Relaxed structures: Au3SnSb2

Films of Au3SnSb2 with (100) faces were cut to different thicknesses. Each has the bulk's composition, and bare surfaces. Indices refer to the conventional cell of the ordered crystal (I4/mmm). The in-plane lattice was held at the bulk's, and all atoms relaxed.

Au3SnSb2 (I4/mmm), relaxed in PBEsol:
{"group": "I4/mmm", "cell": {"a": 3.986, "c": 17.111}, "sites": [["Au", "2a", 0, 0, 0], ["Au", "4e", 0, 0, 0.3297], ["Sb", "4e", 0, 0, 0.1604], ["Sn", "2b", 0, 0, 0.5]]}

The (100) surface of Au3SnSb2 (I4/mmm), 4.0 Å film, relaxed in r2SCAN:
12
Lattice="4.0074 0 0 0 17.3848 0 0 0 14.9947" pbc="T T F"
Sb 2.004 6.048 5.552
Sb 2.004 11.337 5.552
Au 2.004 8.692 5.757
Au 0 5.108 7.005
Au 0 12.277 7.005
Sn 2.004 0 7.502
Sn 0 8.692 7.493
Au 2.004 3.584 7.99
Au 2.004 13.8 7.99
Au 0 0 9.237
Sb 0 2.645 9.443
Sb 0 14.74 9.443

The (100) surface of Au3SnSb2 (I4/mmm), 4.0 Å film, relaxed in PBEsol:
12
Lattice="3.985 0 0 0 17.1135 0 0 0 14.9947" pbc="T T F"
Sb 1.993 5.92 5.552
Sb 1.993 11.194 5.552
Au 1.993 8.557 5.659
Au 0 5.053 7.039
Au 0 12.06 7.039
Sn 0 8.557 7.417
Sn 1.993 0 7.578
Au 1.993 3.504 7.955
Au 1.993 13.61 7.955
Au 0 0 9.336
Sb 0 2.637 9.443
Sb 0 14.476 9.443

The (100) surface of Au3SnSb2 (I4/mmm), 6.0 Å film, relaxed in r2SCAN:
18
Lattice="4.0074 0 0 0 17.3848 0 0 0 16.9894" pbc="T T F"
Au 2.004 8.692 6.496
Sn 2.004 0 6.609
Au 2.004 2.973 6.583
Sb 2.004 5.925 6.635
Sb 2.004 11.46 6.635
Au 2.004 14.412 6.583
Au 0 0 8.495
Sb 0 2.765 8.495
Au 0 5.785 8.495
Sn 0 8.692 8.495
Au 0 11.6 8.495
Sb 0 14.619 8.495
Sn 2.004 0 10.381
Au 2.004 2.973 10.406
Sb 2.004 5.925 10.355
Sb 2.004 11.46 10.355
Au 2.004 14.412 10.406
Au 2.004 8.692 10.494

The (100) surface of Au3SnSb2 (I4/mmm), 6.0 Å film, relaxed in PBEsol:
18
Lattice="3.985 0 0 0 17.1135 0 0 0 16.9894" pbc="T T F"
Au 1.993 8.557 6.513
Sn 1.993 0 6.614
Au 1.993 2.903 6.574
Sb 1.993 5.778 6.633
Sb 1.993 11.335 6.633
Au 1.993 14.211 6.574
Au 0 0 8.495
Sb 0 2.783 8.495
Au 0 5.678 8.495
Sn 0 8.557 8.495
Au 0 11.435 8.495
Sb 0 14.33 8.495
Sn 1.993 0 10.375
Au 1.993 2.903 10.416
Sb 1.993 5.778 10.356
Sb 1.993 11.335 10.356
Au 1.993 14.211 10.416
Au 1.993 8.557 10.476

The (100) surface of Au3SnSb2 (I4/mmm), 8.0 Å film, relaxed in r2SCAN:
24
Lattice="4.0074 0 0 0 17.3848 0 0 0 18.9841" pbc="T T F"
Au 2.004 8.692 6.453
Sb 2.004 5.882 6.56
Sb 2.004 11.503 6.56
Sn 2.004 0 6.672
Au 2.004 2.892 6.653
Au 2.004 14.492 6.653
Sn 0 8.692 8.345
Au 0 5.765 8.405
Au 0 11.62 8.405
Au 0 0 8.611
Sb 0 2.739 8.626
Sb 0 14.645 8.626
Sb 2.004 5.953 10.358
Au 2.004 8.692 10.373
Sb 2.004 11.432 10.358
Sn 2.004 0 10.639
Au 2.004 2.928 10.579
Au 2.004 14.457 10.579
Au 0 5.8 12.331
Sn 0 8.692 12.312
Au 0 11.585 12.331
Sb 0 2.81 12.424
Sb 0 14.575 12.424
Au 0 0 12.531

The (100) surface of Au3SnSb2 (I4/mmm), 8.0 Å film, relaxed in PBEsol:
24
Lattice="3.985 0 0 0 17.1135 0 0 0 18.9841" pbc="T T F"
Au 1.993 8.557 6.454
Au 1.993 2.854 6.643
Sb 1.993 5.75 6.579
Sb 1.993 11.363 6.579
Au 1.993 14.26 6.643
Sn 1.993 0 6.716
Sn 0 8.557 8.333
Au 0 5.654 8.426
Au 0 11.46 8.426
Au 0 0 8.636
Sb 0 2.767 8.624
Sb 0 14.347 8.624
Au 1.993 8.557 10.348
Sb 1.993 5.79 10.36
Sb 1.993 11.323 10.36
Au 1.993 2.903 10.559
Au 1.993 14.21 10.559
Sn 1.993 0 10.651
Au 0 5.703 12.341
Sn 0 8.557 12.268
Au 0 11.41 12.341
Sb 0 2.806 12.405
Sb 0 14.307 12.405
Au 0 0 12.53
